Relaxed structures: PbRu2TiO6

In PbRu2TiO6, one Pb atom in 4 was replaced by Ga, Sn or Bi. All runs used one cell of 40 atoms, in which the atoms and the lattice relaxed.

PbRu2TiO6 (R3), spin-polarized, relaxed in r2SCAN:
{"group": "R3", "cell": {"a": 5.333, "c": 14.317}, "sites": [["O", "9b", 0.014, 0.6715, 0.8693], ["O", "9b", 0.0282, 0.4365, 0.0543], ["Pb", "3a", 0, 0, 0.0114], ["Ru", "3a", 0, 0, 0.2849], ["Ru", "3a", 0, 0, 0.791], ["Ti", "3a", 0, 0, 0.4878]]}

PbRu2TiO6 (R3), spin-polarized, relaxed in PBEsol:
{"group": "R3", "cell": {"a": 5.31, "c": 14.148}, "sites": [["O", "9b", 0.0088, 0.6868, 0.7973], ["O", "9b", 0.1058, 0.3621, 0.2797], ["Pb", "3a", 0, 0, 0.9868], ["Ru", "3a", 0, 0, 0.2081], ["Ru", "3a", 0, 0, 0.7159], ["Ti", "3a", 0, 0, 0.5121]]}

Ga substituting for Pb in PbRu2TiO6 (R3), 1 in 4, spin-polarized, relaxed in r2SCAN:
{"group": "R3", "cell": {"a": 10.491, "c": 14.613}, "sites": [["Ga", "3a", 0, 0, 0.9107], ["O", "9b", 0.0007, 0.1487, 0.8078], ["O", "9b", 0.0012, 0.6716, 0.1367], ["O", "9b", 0.0065, 0.8298, 0.9529], ["O", "9b", 0.0105, 0.1685, 0.1259], ["O", "9b", 0.018, 0.3073, 0.9441], ["O", "9b", 0.0433, 0.8894, 0.6108], ["O", "9b", 0.1669, 0.4902, 0.1279], ["O", "9b", 0.1869, 0.1385, 0.2809], ["Pb", "9b", 0.1656, 0.8283, 0.3338], ["Ru", "3a", 0, 0, 0.2031], ["Ru", "3a", 0, 0, 0.7119], ["Ru", "9b", 0.013, 0.5072, 0.7136], ["Ru", "9b", 0.1674, 0.3366, 0.5441], ["Ti", "3a", 0, 0, 0.5095], ["Ti", "9b", 0.1729, 0.3519, 0.8483]]}

Ga substituting for Pb in PbRu2TiO6 (R3), 1 in 4, spin-polarized, relaxed in PBEsol:
{"group": "R3", "cell": {"a": 10.447, "c": 14.413}, "sites": [["Ga", "3a", 0, 0, 0.9135], ["O", "9b", 0.0007, 0.6611, 0.8031], ["O", "9b", 0.0024, 0.1487, 0.8073], ["O", "9b", 0.0034, 0.8261, 0.9539], ["O", "9b", 0.0115, 0.169, 0.1259], ["O", "9b", 0.0182, 0.3062, 0.9458], ["O", "9b", 0.0442, 0.8912, 0.61], ["O", "9b", 0.1633, 0.4873, 0.1278], ["O", "9b", 0.1824, 0.1356, 0.2809], ["Pb", "9b", 0.1657, 0.8255, 0.3328], ["Ru", "3a", 0, 0, 0.2026], ["Ru", "3a", 0, 0, 0.7121], ["Ru", "9b", 0.0106, 0.5068, 0.7136], ["Ru", "9b", 0.1656, 0.3373, 0.5435], ["Ti", "3a", 0, 0, 0.508], ["Ti", "9b", 0.1736, 0.3514, 0.8485]]}

Sn substituting for Pb in PbRu2TiO6 (R3), 1 in 4, spin-polarized, relaxed in r2SCAN:
{"group": "R3", "cell": {"a": 10.647, "c": 14.202}, "sites": [["O", "9b", 0.0022, 0.6634, 0.8036], ["O", "9b", 0.0137, 0.8296, 0.9505], ["O", "9b", 0.0179, 0.3089, 0.941], ["O", "9b", 0.0405, 0.8858, 0.6161], ["O", "9b", 0.1538, 0.003, 0.1137], ["O", "9b", 0.1643, 0.0037, 0.795], ["O", "9b", 0.1663, 0.4968, 0.1307], ["O", "9b", 0.182, 0.1272, 0.2775], ["Pb", "9b", 0.0005, 0.5058, 0.9932], ["Ru", "3a", 0, 0, 0.21], ["Ru", "3a", 0, 0, 0.717], ["Ru", "9b", 0.0002, 0.4984, 0.7132], ["Ru", "9b", 0.1666, 0.3356, 0.5436], ["Sn", "3a", 0, 0, 0.0061], ["Ti", "3a", 0, 0, 0.513], ["Ti", "9b", 0.0008, 0.4974, 0.5118]]}

Sn substituting for Pb in PbRu2TiO6 (R3), 1 in 4, spin-polarized, relaxed in PBEsol:
{"group": "R3", "cell": {"a": 10.593, "c": 14.06}, "sites": [["O", "9b", 0.0028, 0.1561, 0.1154], ["O", "9b", 0.0085, 0.6733, 0.1356], ["O", "9b", 0.0113, 0.8196, 0.9513], ["O", "9b", 0.0199, 0.3063, 0.9429], ["O", "9b", 0.0429, 0.8887, 0.615], ["O", "9b", 0.1609, 0.0022, 0.7966], ["O", "9b", 0.1633, 0.4918, 0.1305], ["O", "9b", 0.182, 0.1295, 0.2788], ["Pb", "9b", 0.1636, 0.8274, 0.3245], ["Ru", "3a", 0, 0, 0.2089], ["Ru", "3a", 0, 0, 0.7173], ["Ru", "9b", 0.1654, 0.3365, 0.5426], ["Ru", "9b", 0.1667, 0.8327, 0.048], ["Sn", "3a", 0, 0, 0.0002], ["Ti", "3a", 0, 0, 0.5124], ["Ti", "9b", 0.1668, 0.336, 0.8444]]}

Bi substituting for Pb in PbRu2TiO6 (R3), 1 in 4, spin-polarized, relaxed in r2SCAN:
{"group": "R3", "cell": {"a": 10.63, "c": 14.42}, "sites": [["Bi", "3a", 0, 0, 0.9997], ["O", "9b", 0.0048, 0.1718, 0.1312], ["O", "9b", 0.0048, 0.6689, 0.1315], ["O", "9b", 0.0112, 0.81, 0.9446], ["O", "9b", 0.0135, 0.2938, 0.9451], ["O", "9b", 0.0365, 0.8839, 0.6137], ["O", "9b", 0.1632, 0.0047, 0.7942], ["O", "9b", 0.1666, 0.4938, 0.1309], ["O", "9b", 0.185, 0.1328, 0.2781], ["Pb", "9b", 0.0007, 0.4989, 0.9891], ["Ru", "3a", 0, 0, 0.2106], ["Ru", "3a", 0, 0, 0.7153], ["Ru", "9b", 0.0005, 0.5016, 0.7144], ["Ru", "9b", 0.0017, 0.5001, 0.2072], ["Ti", "3a", 0, 0, 0.5131], ["Ti", "9b", 0.003, 0.4988, 0.5123]]}

Bi substituting for Pb in PbRu2TiO6 (R3), 1 in 4, spin-polarized, relaxed in PBEsol:
{"group": "R3", "cell": {"a": 10.574, "c": 14.271}, "sites": [["Bi", "3a", 0, 0, 0.0013], ["O", "9b", 0.0082, 0.6701, 0.1307], ["O", "9b", 0.0083, 0.1741, 0.1323], ["O", "9b", 0.0098, 0.8064, 0.9458], ["O", "9b", 0.0147, 0.2933, 0.9466], ["O", "9b", 0.04, 0.8867, 0.6125], ["O", "9b", 0.1611, 0.0046, 0.7949], ["O", "9b", 0.1638, 0.4901, 0.1296], ["O", "9b", 0.1849, 0.1333, 0.2789], ["Pb", "9b", 0.1662, 0.3351, 0.3206], ["Ru", "3a", 0, 0, 0.21], ["Ru", "3a", 0, 0, 0.7145], ["Ru", "9b", 0, 0.4983, 0.2063], ["Ru", "9b", 0.0005, 0.5017, 0.7152], ["Ti", "3a", 0, 0, 0.5117], ["Ti", "9b", 0.0032, 0.5002, 0.5125]]}
